Relaxed structures: MnCoAs4

Superlattices of MnCoAs4 and MnCoP4 were built with (010) interfaces. Each has n planes of As and then n of P, and n was varied. Indices refer to the conventional cell of the ordered crystal (P2/m). Each stands free: its atoms and lattice relaxed, so the two kinds of layer share one in-plane lattice. The two pure crystals are given unstrained, in the same structure.

MnCoP4 (P2/m), spin-polarized, relaxed in PBEsol (VASP):
{"group": "P2/m", "cell": {"a": 4.965, "b": 2.687, "c": 5.625, "beta": 90.1}, "sites": [["Co", "1h", 0.5, 0.5, 0.5], ["Mn", "1a", 0, 0, 0], ["P", "2m", 0.1703, 0, 0.6329], ["P", "2n", 0.329, 0.5, 0.1291]]}
